Relaxed structures: Hf4TiC5

The amount of B in Hf4TiC5 was varied, by putting it in place of one C atom (site 3 of 3) in cells of 40 and 10 atoms. In each cell the atoms and the lattice relaxed.

B substituting for C (site 3 of 3) in Hf4TiC5 (R-3m), 5% B, relaxed in r2SCAN:
{"group": "R3m", "cell": {"a": 6.503, "c": 39.641}, "sites": [["B", "3a", 0, 0, 0.6967], ["C", "3a", 0, 0, 0.0986], ["C", "3a", 0, 0, 0.3025], ["C", "3a", 0, 0, 0.5], ["C", "3a", 0, 0, 0.9012], ["C", "9b", 0.0001, 0.5001, 0.9013], ["C", "9b", 0.0006, 0.5003, 0.099], ["C", "9b", 0.1667, 0.3334, 0.8334], ["C", "9b", 0.1667, 0.3335, 0.0309], ["C", "9b", 0.1672, 0.3345, 0.6355], ["Hf", "3a", 0, 0, 0.2007], ["Hf", "3a", 0, 0, 0.3981], ["Hf", "3a", 0, 0, 0.6023], ["Hf", "3a", 0, 0, 0.7993], ["Hf", "9b", 0.0001, 0.5001, 0.2007], ["Hf", "9b", 0.0014, 0.5007, 0.6017], ["Hf", "9b", 0.1672, 0.3344, 0.133], ["Hf", "9b", 0.1685, 0.337, 0.7319], ["Ti", "3a", 0, 0, 0.9999], ["Ti", "9b", 0.0078, 0.5039, 0.9995]]}

B substituting for C (site 3 of 3) in Hf4TiC5 (R-3m), 5% B, relaxed in PBEsol:
{"group": "R3m", "cell": {"a": 6.455, "c": 39.34}, "sites": [["B", "3a", 0, 0, 0.6965], ["C", "3a", 0, 0, 0.0985], ["C", "3a", 0, 0, 0.3026], ["C", "3a", 0, 0, 0.5001], ["C", "3a", 0, 0, 0.9013], ["C", "9b", 0.0001, 0.5001, 0.9013], ["C", "9b", 0.0005, 0.5003, 0.0989], ["C", "9b", 0.1667, 0.3334, 0.8334], ["C", "9b", 0.1667, 0.3334, 0.0308], ["C", "9b", 0.1671, 0.3343, 0.6357], ["Hf", "3a", 0, 0, 0.2007], ["Hf", "3a", 0, 0, 0.398], ["Hf", "3a", 0, 0, 0.6023], ["Hf", "3a", 0, 0, 0.7993], ["Hf", "9b", 0.0001, 0.5001, 0.2007], ["Hf", "9b", 0.0014, 0.5007, 0.6018], ["Hf", "9b", 0.1672, 0.3343, 0.133], ["Hf", "9b", 0.1686, 0.3372, 0.7318], ["Ti", "3a", 0, 0, 0.9999], ["Ti", "9b", 0.0082, 0.5041, 0.9994]]}

B substituting for C (site 3 of 3) in Hf4TiC5 (R-3m), 20% B, relaxed in r2SCAN:
10
Lattice="-1.6285 2.8206 0 1.6286 2.8206 -0.0002 -1.6276 -0.9397 -13.4033" pbc="T T T"
C 0.001 1.881 -13.383
Hf -1.628 2.821 -12.035
C -1.628 0.941 -10.688
Hf 0.001 1.881 -9.363
C -1.628 2.821 -7.996
Ti -1.628 0.94 -6.824
B 0 1.881 -5.474
Hf -1.628 2.821 -3.975
C 0 3.761 -2.678
Hf 0 1.88 -1.303

B substituting for C (site 3 of 3) in Hf4TiC5 (R-3m), 20% B, relaxed in PBEsol:
10
Lattice="-1.6172 2.801 0 1.6175 2.8012 -0.0002 -1.6164 -0.9332 -13.284" pbc="T T T"
C 0.001 1.868 -13.265
Hf -1.616 2.802 -11.926
C -1.616 0.934 -10.589
Hf 0.001 1.868 -9.275
C -1.616 2.801 -7.912
Ti -1.617 0.934 -6.762
B 0 1.868 -5.432
Hf -1.617 2.801 -3.945
C 0 3.735 -2.661
Hf 0 1.867 -1.293
